Relaxed structures: BaYb2NiO5

In BaYb2NiO5, a fraction x of the Yb atoms was replaced by Lu. Every composition used one cell of 9 atoms with 2 of these sites, and the atoms and the lattice relaxed.

BaYbLuNiO5 (Imm2), spin-polarized, relaxed in PBEsol (VASP) (doubtful):
{"group": "Imm2", "cell": {"a": 3.683, "b": 5.622, "c": 11.104}, "sites": [["Ba", "2a", 0, 0, 0.0003], ["Lu", "2b", 0, 0.5, 0.2026], ["Ni", "2a", 0, 0, 0.4998], ["O", "2b", 0, 0.5, 0.9995], ["O", "4d", 0, 0.2382, 0.3493], ["O", "4d", 0, 0.2401, 0.6506], ["Yb", "2b", 0, 0.5, 0.798]]}

BaYbLuNiO5 (Imm2), spin-polarized, relaxed in r2SCAN (VASP) (doubtful: the pseudopotential, basis or grid may have caused an error):
{"group": "Imm2", "cell": {"a": 3.733, "b": 5.673, "c": 11.163}, "sites": [["Ba", "2a", 0, 0, 0.0003], ["Lu", "2b", 0, 0.5, 0.203], ["Ni", "2a", 0, 0, 0.4997], ["O", "2b", 0, 0.5, 0.9992], ["O", "4d", 0, 0.2382, 0.3487], ["O", "4d", 0, 0.2401, 0.6516], ["Yb", "2b", 0, 0.5, 0.7972]]}

BaLu2NiO5 (Immm), spin-polarized, relaxed in HSE06 (VASP):
{"group": "Immm", "cell": {"a": 3.741, "b": 5.69, "c": 11.217}, "sites": [["Ba", "2a", 0, 0, 0], ["Lu", "4j", 0, 0.5, 0.2032], ["Ni", "2c", 0, 0, 0.5], ["O", "2d", 0, 0.5, 0], ["O", "8l", 0, 0.2396, 0.3492]]}

BaLu2NiO5 (Immm), spin-polarized, relaxed in PBEsol (VASP) (doubtful):
{"group": "Immm", "cell": {"a": 3.688, "b": 5.628, "c": 11.125}, "sites": [["Ba", "2a", 0, 0, 0], ["Lu", "4j", 0, 0.5, 0.2026], ["Ni", "2c", 0, 0, 0.5], ["O", "2d", 0, 0.5, 0], ["O", "8l", 0, 0.2393, 0.3497]]}

BaLu2NiO5 (Immm), spin-polarized, relaxed in r2SCAN (VASP):
{"group": "Immm", "cell": {"a": 3.736, "b": 5.681, "c": 11.196}, "sites": [["Ba", "2a", 0, 0, 0], ["Lu", "4j", 0, 0.5, 0.2029], ["Ni", "2c", 0, 0, 0.5], ["O", "2d", 0, 0.5, 0], ["O", "8l", 0, 0.2392, 0.349]]}
